Relaxed structures: Al

The outermost plane of Al on both faces of a (111) film of Al was replaced by Fe, Cu or In. The film has 4 atoms in its cell. They relaxed, at the in-plane lattice that an earlier step gave it.

A (111) film of Al, about 9 Å thick, relaxed in r2SCAN (GPAW):
4
Lattice="2.8247 0 0 -1.4124 2.4463 0 0 0 19.9085" pbc="T T F"
Al 0 1.631 6.465
Al 1.412 0.815 8.797
Al 0 0 11.111
Al 0 1.631 13.444

A (111) film of Al, about 9 Å thick, with In for the outermost Al, relaxed in r2SCAN (GPAW):
4
Lattice="2.8247 0 0 -1.4124 2.4463 0 0 0 19.981" pbc="T T F"
In 0 1.631 6.065
Al 1.412 0.815 8.823
Al 0 0 11.158
In 0 1.631 13.916
